Relaxed structures: Cd3Se2Te

One point defect at a time was put into Cd3Se2Te: Te-on-Se antisite; Cd interstitial; O interstitial. The perfect cell has 30 atoms. Its lattice was held, and the atoms relaxed.

Cd3Se2Te (I-4m2), relaxed in r2SCAN+D4:
{"group": "I-4m2", "cell": {"a": 4.432, "c": 18.643}, "sites": [["Cd", "2b", 0, 0, 0.5], ["Cd", "4e", 0, 0, 0.1583], ["Se", "4f", 0, 0.5, 0.5789], ["Te", "2c", 0, 0.5, 0.25]]}

A neutral Te-on-Se antisite in Cd3Se2Te (I-4m2), 30-atom cell, relaxed in HSE06:
30
Lattice="8.9038 -4.4519 0 4.4519 8.9038 0 2.2259 -6.6778 9.3901" pbc="T T T"
Se 8.89 -2.279 1.483
Se 4.466 -2.173 1.483
Se 4.407 2.243 1.481
Te 8.904 2.226 1.502
Se 4.497 6.661 1.481
Cd 8.909 -4.489 2.979
Cd 4.446 0.037 2.979
Cd 4.452 4.452 2.98
Cd 8.899 -0.13 3.052
Cd 8.908 4.582 3.052
Te 11.13 -4.452 4.698
Te 6.704 -4.448 4.713
Te 6.652 -0.004 4.713
Te 11.146 -0.033 4.713
Te 6.662 4.485 4.713
Cd 6.652 -6.695 6.391
Cd 11.109 -6.657 6.432
Cd 6.678 -2.226 6.412
Cd 11.15 -2.247 6.432
Cd 6.704 2.243 6.391
Se 4.452 -6.678 7.903
Se 8.869 -6.69 7.886
Se 4.454 -2.246 7.885
Se 8.902 -2.205 7.885
Se 13.391 -2.214 7.886
Cd 13.459 -4.456 9.325
Cd 8.8 -4.448 9.325
Cd 8.904 -8.904 9.382
Cd 4.424 -4.453 9.385
Cd 8.932 0.001 9.385

A neutral Te-on-Se antisite in Cd3Se2Te (I-4m2), 30-atom cell, relaxed in PBEsol:
30
Lattice="8.8158 -4.4079 0 4.4079 8.8158 0 2.2039 -6.6118 9.2791" pbc="T T T"
Se 8.8 -2.258 1.464
Se 4.423 -2.15 1.464
Se 4.363 2.223 1.462
Te 8.816 2.204 1.487
Se 4.453 6.593 1.462
Cd 8.821 -4.447 2.941
Cd 4.403 0.039 2.941
Cd 4.408 4.408 2.944
Cd 8.811 -0.131 3.016
Cd 8.821 4.539 3.016
Te 11.02 -4.408 4.641
Te 6.639 -4.404 4.657
Te 6.585 -0.004 4.657
Te 11.036 -0.036 4.658
Te 6.595 4.444 4.658
Cd 6.583 -6.63 6.315
Cd 6.612 -2.204 6.338
Cd 6.641 2.222 6.315
Cd 10.998 -6.588 6.36
Cd 11.042 -2.228 6.36
Se 4.408 -6.612 7.811
Se 8.778 -6.623 7.793
Se 4.409 -2.225 7.792
Se 8.815 -2.183 7.792
Se 13.261 -2.193 7.793
Cd 8.713 -4.403 9.215
Cd 13.326 -4.412 9.215
Cd 8.816 -8.816 9.269
Cd 4.378 -4.408 9.274
Cd 8.846 0 9.274

A neutral Te-on-Se antisite in Cd3Se2Te (I-4m2), 30-atom cell, relaxed in r2SCAN:
30
Lattice="8.8978 -4.4489 0 4.4489 8.8978 0 2.2244 -6.6733 9.3604" pbc="T T T"
Se 8.882 -2.28 1.475
Se 4.465 -2.169 1.475
Se 4.402 2.244 1.472
Te 8.898 2.224 1.495
Se 4.496 6.654 1.472
Cd 8.903 -4.489 2.965
Cd 8.893 -0.133 3.04
Cd 4.443 0.04 2.965
Cd 4.449 4.449 2.967
Cd 8.903 4.582 3.04
Te 6.7 -4.445 4.699
Te 11.122 -4.449 4.683
Te 6.646 -0.003 4.699
Te 11.139 -0.036 4.699
Te 6.657 4.485 4.699
Cd 6.644 -6.692 6.373
Cd 11.1 -6.65 6.419
Cd 6.673 -2.224 6.396
Cd 11.144 -2.248 6.419
Cd 6.702 2.243 6.373
Se 4.449 -6.673 7.882
Se 8.86 -6.686 7.863
Se 4.451 -2.246 7.863
Se 8.896 -2.202 7.863
Se 13.385 -2.212 7.863
Cd 13.453 -4.454 9.293
Cd 8.791 -4.444 9.293
Cd 8.898 -8.898 9.351
Cd 4.418 -4.45 9.355
Cd 8.929 0.001 9.355

A neutral Te-on-Se antisite in Cd3Se2Te (I-4m2), 30-atom cell, relaxed in r2SCAN+D4:
30
Lattice="8.8635 -4.4317 0 4.4317 8.8635 0 2.2159 -6.6476 9.3217" pbc="T T T"
Se 8.847 -2.273 1.469
Se 4.448 -2.159 1.469
Se 4.384 2.236 1.465
Te 8.863 2.216 1.489
Se 4.479 6.627 1.465
Cd 8.869 -4.474 2.952
Cd 8.858 -0.134 3.027
Cd 4.426 0.042 2.952
Cd 4.432 4.432 2.955
Cd 8.869 4.566 3.027
Te 6.675 -4.429 4.68
Te 11.079 -4.432 4.663
Te 6.62 -0.003 4.68
Te 11.096 -0.037 4.68
Te 6.631 4.469 4.68
Cd 6.617 -6.667 6.347
Cd 6.678 2.235 6.347
Cd 11.056 -6.623 6.395
Cd 6.648 -2.216 6.371
Cd 11.102 -2.241 6.395
Se 8.824 -6.66 7.831
Se 4.433 -2.238 7.83
Se 8.862 -2.194 7.83
Se 13.334 -2.204 7.831
Se 4.432 -6.648 7.851
Cd 8.863 -8.863 9.311
Cd 4.399 -4.433 9.316
Cd 8.757 -4.427 9.255
Cd 13.401 -4.437 9.255
Cd 8.896 0.001 9.316

A neutral Cd interstitial in Cd3Se2Te (I-4m2), 30-atom cell, relaxed in HSE06:
{"group": "I-4", "cell": {"a": 9.955, "c": 18.78}, "sites": [["Cd", "2b", 0, 0, 0.5], ["Cd", "2d", 0, 0.5, 0.75], ["Cd", "4f", 0, 0.5, 0.0952], ["Cd", "8g", 0.0964, 0.801, 0.2504], ["Cd", "8g", 0.0985, 0.8049, 0.9066], ["Cd", "8g", 0.1037, 0.7873, 0.5915], ["Se", "4e", 0, 0, 0.3289], ["Se", "8g", 0.0979, 0.2979, 0.8267], ["Se", "8g", 0.1019, 0.3005, 0.1722], ["Te", "2a", 0, 0, 0], ["Te", "8g", 0.1067, 0.312, 0.4997]]}

A neutral Cd interstitial in Cd3Se2Te (I-4m2), 30-atom cell, relaxed in PBEsol:
{"group": "I-4", "cell": {"a": 9.856, "c": 18.558}, "sites": [["Cd", "2b", 0, 0, 0.5], ["Cd", "2c", 0, 0.5, 0.25], ["Cd", "4e", 0, 0, 0.1541], ["Cd", "8g", 0.0961, 0.3017, 0.0006], ["Cd", "8g", 0.0986, 0.3049, 0.6563], ["Cd", "8g", 0.1034, 0.2872, 0.3411], ["Se", "4f", 0, 0.5, 0.0801], ["Se", "8g", 0.0979, 0.7977, 0.5766], ["Se", "8g", 0.1021, 0.8004, 0.9225], ["Te", "2d", 0, 0.5, 0.75], ["Te", "8g", 0.1064, 0.8115, 0.2496]]}

A neutral Cd interstitial in Cd3Se2Te (I-4m2), 30-atom cell, relaxed in r2SCAN:
{"group": "I-4", "cell": {"a": 9.948, "c": 18.721}, "sites": [["Cd", "2b", 0, 0, 0.5], ["Cd", "2c", 0, 0.5, 0.25], ["Cd", "4e", 0, 0, 0.1542], ["Cd", "8g", 0.0966, 0.301, 0.0001], ["Cd", "8g", 0.0977, 0.305, 0.656], ["Cd", "8g", 0.1027, 0.2886, 0.3412], ["Se", "4f", 0, 0.5, 0.0784], ["Se", "8g", 0.0989, 0.7985, 0.5767], ["Se", "8g", 0.1022, 0.8004, 0.9224], ["Te", "2d", 0, 0.5, 0.75], ["Te", "8g", 0.1073, 0.8126, 0.2497]]}

A neutral Cd interstitial in Cd3Se2Te (I-4m2), 30-atom cell, relaxed in r2SCAN+D4:
{"group": "I-4", "cell": {"a": 9.91, "c": 18.643}, "sites": [["Cd", "2b", 0, 0, 0.5], ["Cd", "2c", 0, 0.5, 0.25], ["Cd", "4e", 0, 0, 0.1541], ["Cd", "8g", 0.0963, 0.3012, 0.0001], ["Cd", "8g", 0.0978, 0.3051, 0.6558], ["Cd", "8g", 0.1027, 0.2882, 0.3412], ["Se", "4f", 0, 0.5, 0.0786], ["Se", "8g", 0.0987, 0.7984, 0.5766], ["Se", "8g", 0.1024, 0.8005, 0.9225], ["Te", "2d", 0, 0.5, 0.75], ["Te", "8g", 0.1074, 0.8128, 0.2497]]}

A neutral O interstitial in Cd3Se2Te (I-4m2), 30-atom cell, relaxed in HSE06:
31
Lattice="8.9038 -4.4519 0 4.4519 8.9038 0 2.2259 -6.6778 9.3901" pbc="T T T"
Cd 6.723 2.229 0.031
Cd 6.698 6.673 0.01
Cd 11.173 2.264 0.051
Se 8.987 -2.334 1.341
Se 4.466 -2.316 1.461
Se 8.944 2.2 1.505
Se 4.53 2.251 1.544
Se 4.494 6.669 1.507
Cd 9.069 -0.133 2.791
Cd 4.415 -0.066 2.879
Cd 8.955 -4.456 2.969
Cd 8.895 4.383 3.043
Cd 4.517 4.467 3.057
Te 6.769 -0.379 4.374
Te 6.723 -4.403 4.68
Te 11.177 -4.351 4.68
Te 11.133 0.056 4.678
Te 6.715 4.626 4.757
O 7.072 1.428 4.863
Cd 6.709 -6.626 6.391
Cd 11.17 -6.527 6.439
Cd 11.158 -2.144 6.4
Cd 6.714 -2.239 6.51
Cd 6.724 2.516 6.635
Se 8.93 -6.643 7.907
Se 4.49 -2.18 7.945
Se 8.953 -2.228 7.922
Se 13.352 -2.216 7.929
Se 4.562 -6.665 7.961
Cd 8.905 -8.876 9.374
Cd 4.601 -4.433 9.385

A neutral O interstitial in Cd3Se2Te (I-4m2), 30-atom cell, relaxed in PBEsol:
31
Lattice="8.8158 -4.4079 0 4.4079 8.8158 0 2.2039 -6.6118 9.2791" pbc="T T T"
Cd 6.659 2.2 0.043
Cd 6.627 6.602 0.009
Cd 11.052 2.233 0.075
Se 8.905 -2.332 1.306
Se 4.421 -2.316 1.433
Se 4.489 2.211 1.538
Se 8.849 2.16 1.511
Se 4.451 6.591 1.498
Cd 8.99 -0.168 2.759
Cd 4.365 -0.098 2.84
Cd 8.869 -4.419 2.934
Cd 8.811 4.331 3.011
Cd 4.478 4.407 3.026
Te 6.702 -0.363 4.319
Te 6.66 -4.309 4.625
Te 11.069 -4.298 4.627
Te 11.027 0.072 4.627
O 6.949 1.505 4.71
Te 6.654 4.578 4.707
Cd 6.653 -6.525 6.303
Cd 11.053 -2.108 6.329
Cd 11.063 -6.454 6.366
Cd 6.646 -2.175 6.461
Cd 6.65 2.481 6.562
Se 8.842 -6.576 7.811
Se 8.874 -2.216 7.838
Se 13.218 -2.21 7.846
Se 4.519 -6.615 7.85
Se 4.437 -2.161 7.867
Cd 8.818 -8.788 9.255
Cd 4.572 -4.404 9.268

A neutral O interstitial in Cd3Se2Te (I-4m2), 30-atom cell, relaxed in r2SCAN:
31
Lattice="8.8978 -4.4489 0 4.4489 8.8978 0 2.2244 -6.6733 9.3604" pbc="T T T"
Cd 6.714 2.223 0.038
Cd 6.695 6.669 0.019
Cd 11.162 2.266 0.053
Se 8.981 -2.348 1.32
Se 4.466 -2.327 1.459
Se 4.527 2.242 1.548
Se 8.934 2.192 1.501
Se 4.487 6.662 1.502
Cd 9.066 -0.147 2.764
Cd 4.417 -0.077 2.877
Cd 8.942 -4.455 2.961
Cd 8.88 4.364 3.039
Cd 4.503 4.461 3.045
Te 6.776 -0.372 4.366
Te 6.712 -4.377 4.671
Te 11.166 -4.342 4.667
Te 11.115 0.066 4.662
Te 6.699 4.641 4.744
O 7.132 1.458 4.798
Cd 6.704 -6.607 6.369
Cd 11.158 -6.508 6.438
Cd 11.144 -2.131 6.383
Cd 6.708 -2.215 6.514
Cd 6.724 2.51 6.591
Se 4.556 -6.673 7.929
Se 8.916 -6.642 7.889
Se 4.48 -2.183 7.936
Se 8.95 -2.229 7.911
Se 13.349 -2.226 7.887
Cd 8.895 -8.883 9.337
Cd 4.605 -4.445 9.353

A neutral O interstitial in Cd3Se2Te (I-4m2), 30-atom cell, relaxed in r2SCAN+D4:
31
Lattice="8.8635 -4.4317 0 4.4317 8.8635 0 2.2159 -6.6476 9.3217" pbc="T T T"
Cd 6.686 2.213 0.043
Cd 6.668 6.641 0.022
Cd 11.119 2.26 0.058
Se 8.947 -2.35 1.305
Se 4.45 -2.33 1.453
Se 4.509 2.227 1.547
Se 8.899 2.179 1.497
Se 4.47 6.632 1.5
Cd 9.034 -0.159 2.743
Cd 4.399 -0.09 2.865
Cd 8.904 -4.442 2.951
Cd 8.84 4.336 3.035
Cd 4.485 4.436 3.036
Te 6.753 -0.369 4.347
Te 11.123 -4.318 4.647
Te 11.067 0.074 4.642
Te 6.684 -4.344 4.655
Te 6.67 4.638 4.73
O 7.106 1.469 4.75
Cd 6.682 -6.57 6.339
Cd 11.115 -6.467 6.421
Cd 11.101 -2.115 6.357
Cd 6.681 -2.191 6.498
Cd 6.703 2.504 6.554
Se 13.302 -2.224 7.847
Se 4.54 -6.654 7.891
Se 8.879 -6.618 7.86
Se 4.461 -2.175 7.911
Se 8.918 -2.224 7.882
Cd 8.858 -8.856 9.294
Cd 4.593 -4.435 9.311
